Relaxed structures: UPS

In UPS, one S atom in 8 was replaced by N, Cl or As. All runs used one cell of 24 atoms, in which the atoms and the lattice relaxed.

UPS (P4/nmm), spin-polarized, relaxed in PBEsol (our DFT code):
{"group": "P4/nmm", "origin": 2, "cell": {"a": 3.713, "c": 7.756}, "sites": [["P", "2a", 0.25, 0.75, 0], ["S", "2c", 0.25, 0.25, 0.6399], ["U", "2c", 0.25, 0.25, 0.2813]]}

UPS (P4/nmm), spin-polarized, relaxed in LDA (our DFT code):
{"group": "P4/nmm", "origin": 2, "cell": {"a": 3.691, "c": 7.686}, "sites": [["P", "2a", 0.25, 0.75, 0], ["S", "2c", 0.25, 0.25, 0.6409], ["U", "2c", 0.25, 0.25, 0.2823]]}

N substituting for S in UPS (P4/nmm), 1 in 8, spin-polarized, relaxed in PBEsol (our DFT code):
{"group": "I4mm", "cell": {"a": 7.369, "c": 15.29}, "sites": [["N", "2a", 0, 0, 0.3115], ["P", "8d", 0, 0.2344, 0.0006], ["P", "8d", 0, 0.2353, 0.501], ["S", "2a", 0, 0, 0.8221], ["S", "4b", 0, 0.5, 0.3184], ["S", "8c", 0.2492, 0.2492, 0.6791], ["U", "2a", 0, 0, 0.16], ["U", "2a", 0, 0, 0.6477], ["U", "4b", 0, 0.5, 0.1364], ["U", "8c", 0.2375, 0.2375, 0.3566]]}

N substituting for S in UPS (P4/nmm), 1 in 8, spin-polarized, relaxed in LDA (our DFT code):
{"group": "I4mm", "cell": {"a": 7.321, "c": 15.171}, "sites": [["N", "2a", 0, 0, 0.3125], ["P", "8d", 0, 0.236, 0.0004], ["P", "8d", 0, 0.2369, 0.501], ["S", "2a", 0, 0, 0.8223], ["S", "4b", 0, 0.5, 0.3191], ["S", "8c", 0.2492, 0.2492, 0.6787], ["U", "2a", 0, 0, 0.1595], ["U", "2a", 0, 0, 0.6474], ["U", "4b", 0, 0.5, 0.1373], ["U", "8c", 0.2374, 0.2374, 0.3563]]}

N substituting for S in UPS (P4/nmm), 1 in 8, spin-polarized, relaxed in r2SCAN (VASP) (doubtful):
{"group": "I4mm", "cell": {"a": 7.625, "c": 16.132}, "sites": [["N", "2a", 0, 0, 0.3062], ["P", "8d", 0, 0.214, 0.0022], ["P", "8d", 0, 0.2165, 0.5002], ["S", "2a", 0, 0, 0.8181], ["S", "4b", 0, 0.5, 0.313], ["S", "8c", 0.2486, 0.2486, 0.6841], ["U", "2a", 0, 0, 0.1667], ["U", "2a", 0, 0, 0.647], ["U", "4b", 0, 0.5, 0.126], ["U", "8c", 0.2388, 0.2388, 0.3595]]}

Cl substituting for S in UPS (P4/nmm), 1 in 8, spin-polarized, relaxed in PBEsol (our DFT code):
{"group": "I4mm", "cell": {"a": 7.443, "c": 15.566}, "sites": [["Cl", "2a", 0, 0, 0.3167], ["P", "8d", 0, 0.2577, 0.5002], ["P", "8d", 0, 0.263, 0.9999], ["S", "2a", 0, 0, 0.8195], ["S", "4b", 0, 0.5, 0.3206], ["S", "8c", 0.2487, 0.2487, 0.1806], ["U", "2a", 0, 0, 0.1314], ["U", "2a", 0, 0, 0.6382], ["U", "4b", 0, 0.5, 0.1437], ["U", "8c", 0.247, 0.247, 0.8607]]}

Cl substituting for S in UPS (P4/nmm), 1 in 8, spin-polarized, relaxed in LDA (our DFT code):
{"group": "I4mm", "cell": {"a": 7.392, "c": 15.418}, "sites": [["Cl", "2a", 0, 0, 0.3179], ["P", "8d", 0, 0.2561, 0.5001], ["P", "8d", 0, 0.26, 0.9999], ["S", "2a", 0, 0, 0.8205], ["S", "4b", 0, 0.5, 0.3208], ["S", "8c", 0.249, 0.249, 0.1801], ["U", "2a", 0, 0, 0.1338], ["U", "2a", 0, 0, 0.6393], ["U", "4b", 0, 0.5, 0.1436], ["U", "8c", 0.2474, 0.2474, 0.8598]]}

As substituting for S in UPS (P4/nmm), 1 in 8, spin-polarized, relaxed in PBEsol (our DFT code):
{"group": "I4mm", "cell": {"a": 7.467, "c": 15.475}, "sites": [["As", "2a", 0, 0, 0.3203], ["P", "8d", 0, 0.2604, 0.4994], ["P", "8d", 0, 0.2658, 0.0004], ["S", "2a", 0, 0, 0.8183], ["S", "4b", 0, 0.5, 0.321], ["S", "8c", 0.2498, 0.2498, 0.1797], ["U", "2a", 0, 0, 0.1336], ["U", "2a", 0, 0, 0.6366], ["U", "4b", 0, 0.5, 0.1448], ["U", "8c", 0.246, 0.246, 0.8603]]}

As substituting for S in UPS (P4/nmm), 1 in 8, spin-polarized, relaxed in LDA (our DFT code):
{"group": "I4mm", "cell": {"a": 7.425, "c": 15.347}, "sites": [["As", "2a", 0, 0, 0.3204], ["P", "8d", 0, 0.2598, 0.4994], ["P", "8d", 0, 0.2658, 0.0005], ["S", "2a", 0, 0, 0.819], ["S", "4b", 0, 0.5, 0.3213], ["S", "8c", 0.2497, 0.2497, 0.1794], ["U", "2a", 0, 0, 0.1338], ["U", "2a", 0, 0, 0.6373], ["U", "4b", 0, 0.5, 0.1451], ["U", "8c", 0.2458, 0.2458, 0.8599]]}
